Relaxed structures: Au2P3

The amount of Te in Au2P3 was varied, by putting it in place of one P atom (4-fold site) in cells of 30, 20 and 10 atoms. In each cell the atoms and the lattice relaxed.

Au2P3 (C2/m), relaxed in PBEsol (VASP):
{"group": "C2/m", "cell": {"a": 5.827, "b": 14.459, "c": 4.668, "beta": 109.31}, "sites": [["Au", "4f", 0.25, 0.25, 0.5], ["Au", "4g", 0, 0.1081, 0], ["P", "4i", 0.19, 0.5, 0.4858], ["P", "8j", 0.1753, 0.3792, 0.1845]]}

Au2P3 (C2/m), relaxed in TPSS (VASP):
{"group": "C2/m", "cell": {"a": 5.899, "b": 14.512, "c": 4.724, "beta": 108.02}, "sites": [["Au", "4f", 0.25, 0.25, 0.5], ["Au", "4g", 0, 0.1098, 0], ["P", "4i", 0.1846, 0.5, 0.4741], ["P", "8j", 0.1716, 0.3788, 0.1805]]}

Te substituting for P (4-fold site) in Au2P3 (C2/m), 5.56% Te, relaxed in PBEsol (VASP):
30
Lattice="-1.4409 -7.2875 -4.4138 -1.4561 7.3411 -4.496 7.3265 0.0185 -4.5749" pbc="T T T"
P 1.835 0.117 -11.331
P 5.227 1.73 -9.904
P 5.133 -1.8 -9.79
Au 3.045 1.557 -9.22
Au 5.775 -5.662 -9.142
Au 5.873 5.903 -8.975
Au 2.998 -1.516 -8.944
P 3.676 -5.474 -8.158
P 3.706 5.596 -8.174
P 0.835 -1.636 -8.113
Te 0.722 1.846 -8.114
Au 0.698 -3.618 -6.956
P 6.241 -0.007 -6.864
Au 3.664 3.71 -6.776
Au 6.553 3.663 -6.84
Au 3.675 -3.612 -6.74
P 3.978 -0.001 -6.652
Au -2.144 3.606 -6.693
Au 0.802 3.998 -6.689
P -1.619 -0.112 -6.489
P 0.62 -0.221 -6.372
P 0.556 -5.43 -5.551
P 3.629 1.818 -5.382
P 3.65 -1.767 -5.3
P 0.724 5.784 -5.251
Au 1.429 -1.622 -4.469
Au 1.455 1.615 -4.521
P -0.73 -1.843 -3.561
P -0.714 1.752 -3.64
P 2.468 0.039 -2.273

Te substituting for P (4-fold site) in Au2P3 (C2/m), 8.33% Te, relaxed in PBEsol (VASP):
20
Lattice="5.857 -0.0092 -0.0857 2.9157 7.3526 -0.1037 2.8935 -0.08 8.9965" pbc="T T T"
Au 3.007 5.8 0.041
P 6.665 5.461 0.721
Te 3.578 1.689 0.832
Au 6.605 3.486 1.993
Au 3.72 3.755 2.384
P 6.34 6.963 2.383
P 4.076 7.205 2.35
P 6.568 1.719 3.53
P 3.569 5.584 3.739
Au 4.383 1.628 4.417
Au 7.234 5.815 4.441
P 8.045 1.821 5.172
P 5.086 5.624 5.315
P 7.642 0.072 6.543
Au 5.045 3.677 6.539
Au 7.979 3.714 6.571
P 8.321 7.246 6.578
P 4.962 1.738 7.778
P 8.034 5.547 8.067
Au 8.718 1.444 8.572

Te substituting for P (4-fold site) in Au2P3 (C2/m), 16.7% Te, relaxed in PBEsol (VASP):
10
Lattice="-1.6736 -0.2173 4.6428 5.9103 0.0494 -0.3294 3.001 7.5795 -0.5118" pbc="T T T"
Au 2.93 6.335 -0.121
P 6.709 5.693 0.415
Te 3.773 1.876 0.453
Au 6.585 3.514 1.235
Au 3.604 3.978 1.989
P 4.025 7.185 1.992
P 6.235 7.071 2.089
P 0.553 1.71 3.108
P 3.419 5.696 3.536
Au 4.311 1.604 3.637

Te substituting for P (4-fold site) in Au2P3 (C2/m), 16.7% Te, relaxed in TPSS (VASP):
10
Lattice="-1.6069 -0.1511 4.6385 5.9821 0.2538 -0.2079 3.3018 7.8782 -0.2376" pbc="T T T"
Au 3.066 6.213 -0.121
Te 3.954 2.118 0.694
P 6.92 6.033 0.655
Au 0.873 3.682 1.902
Au 3.862 4.381 2.08
P 6.57 7.521 2.279
P 4.349 7.677 2.271
P 0.766 1.836 3.355
P 3.74 6.075 3.713
Au 4.597 2.119 4.004
